Relaxed structures: V2O5

Biaxial strain was applied to a sheet of V2O5 in its plane. Positive strain is tensile. Only the atoms relaxed in the strained cells.

A sheet of V2O5, relaxed in PBE (Quantum ESPRESSO) (doubtful: the result may have an error that comes from the set-up or the analysis):
14
Lattice="3.5547 0 0 0 6.3493 0 0 0 20.0685" pbc="T T F"
O 0.889 4.309 6.483
O 0.889 0.231 7.874
V 0.889 4.708 8.006
O 2.666 4.681 8.63
O 0.889 2.765 8.721
V 0.889 1.227 9.295
O 2.666 0.928 9.789
O 0.889 5.421 10.279
V 2.666 5.122 10.773
O 2.666 3.585 11.348
O 0.889 1.669 11.438
V 2.666 1.641 12.063
O 2.666 6.119 12.195
O 2.666 2.041 13.585

A sheet of V2O5, relaxed in revPBE (SIESTA) (doubtful: the result may have an error that comes from the set-up or the analysis):
14
Lattice="3.5602 0 0 0 6.4153 0 0 0 20.0685" pbc="T T F"
O 0.89 4.366 6.45
O 0.89 0.23 7.84
V 0.89 4.772 7.979
O 2.67 4.722 8.616
O 0.89 2.773 8.686
V 0.89 1.237 9.268
O 2.67 0.936 9.783
O 0.89 5.48 10.285
V 2.67 5.178 10.8
O 2.67 3.643 11.383
O 0.89 1.693 11.453
V 2.67 1.644 12.089
O 2.67 6.185 12.228
O 2.67 2.049 13.619

A sheet of V2O5, -0.75% biaxial strain in its plane, relaxed in PBE (Quantum ESPRESSO) (doubtful: the result may have an error that comes from the set-up or the analysis):
14
Lattice="3.5289 0 0 0 6.3026 0 0 0 20.0685" pbc="T T F"
O 0.882 4.256 6.451
O 0.882 0.232 7.851
V 0.882 4.653 7.974
O 2.647 4.639 8.606
O 0.882 2.743 8.714
V 0.882 1.202 9.281
O 2.647 0.909 9.797
O 0.882 5.394 10.272
V 2.647 5.101 10.787
O 2.647 3.559 11.354
O 0.882 1.664 11.462
V 2.647 1.65 12.094
O 2.647 6.071 12.217
O 2.647 2.047 13.617

A sheet of V2O5, -0.75% biaxial strain in its plane, relaxed in revPBE (SIESTA) (doubtful: the result may have an error that comes from the set-up or the analysis):
14
Lattice="3.5349 0 0 0 6.3691 0 0 0 20.0685" pbc="T T F"
O 0.884 4.307 6.416
O 0.884 0.227 7.818
V 0.884 4.705 7.947
O 2.651 4.678 8.588
O 0.884 2.75 8.677
V 0.884 1.207 9.25
O 2.651 0.916 9.79
O 0.884 5.453 10.278
V 2.651 5.162 10.819
O 2.651 3.62 11.391
O 0.884 1.691 11.48
V 2.651 1.664 12.121
O 2.651 6.143 12.251
O 2.651 2.062 13.652

A sheet of V2O5, +0.75% biaxial strain in its plane, relaxed in PBE (Quantum ESPRESSO) (doubtful: the result may have an error that comes from the set-up or the analysis):
14
Lattice="3.5822 0 0 0 6.3979 0 0 0 20.0685" pbc="T T F"
O 0.896 4.366 6.513
O 0.896 0.232 7.895
V 0.896 4.772 8.034
O 0.896 2.788 8.727
O 2.687 4.727 8.652
V 0.896 1.257 9.31
O 2.687 0.953 9.78
O 0.896 5.444 10.289
V 2.687 5.141 10.759
O 2.687 3.61 11.341
O 0.896 1.671 11.417
V 2.687 1.626 12.035
O 2.687 6.166 12.174
O 2.687 2.032 13.556

A sheet of V2O5, +0.75% biaxial strain in its plane, relaxed in revPBE (SIESTA) (doubtful: the result may have an error that comes from the set-up or the analysis):
14
Lattice="3.5883 0 0 0 6.4653 0 0 0 20.0685" pbc="T T F"
O 0.897 4.433 6.485
O 0.897 0.243 7.862
V 0.897 4.855 8.01
O 2.691 4.777 8.641
O 0.897 2.802 8.702
V 0.897 1.274 9.291
O 2.691 0.963 9.776
O 0.897 5.502 10.292
V 2.691 5.191 10.777
O 0.897 1.688 11.427
O 2.691 3.663 11.367
V 2.691 1.61 12.059
O 2.691 6.222 12.207
O 2.691 2.033 13.584

A sheet of V2O5, +1.5% biaxial strain in its plane, relaxed in PBE (Quantum ESPRESSO) (doubtful: the result may have an error that comes from the set-up or the analysis):
14
Lattice="3.6089 0 0 0 6.4455 0 0 0 20.0685" pbc="T T F"
O 0.902 4.422 6.54
O 0.902 0.238 7.913
V 0.902 4.839 8.059
O 0.902 2.814 8.733
O 2.707 4.775 8.668
V 0.902 1.289 9.322
O 2.707 0.983 9.771
O 0.902 5.462 10.298
V 2.707 5.157 10.746
O 2.707 3.631 11.336
O 0.902 1.671 11.4
V 2.707 1.607 12.01
O 2.707 6.207 12.155
O 2.707 2.024 13.529

A sheet of V2O5, +1.5% biaxial strain in its plane, relaxed in revPBE (SIESTA) (doubtful: the result may have an error that comes from the set-up or the analysis):
14
Lattice="3.615 0 0 0 6.5135 0 0 0 20.0685" pbc="T T F"
O 0.904 4.492 6.51
O 0.904 0.248 7.88
V 0.904 4.922 8.034
O 0.904 2.825 8.709
O 2.711 4.825 8.658
V 0.904 1.304 9.307
O 2.711 0.99 9.768
O 0.904 5.523 10.3
V 2.711 5.21 10.762
O 0.904 1.688 11.41
O 2.711 3.689 11.36
V 2.711 1.591 12.035
O 2.711 6.265 12.188
O 2.711 2.021 13.558
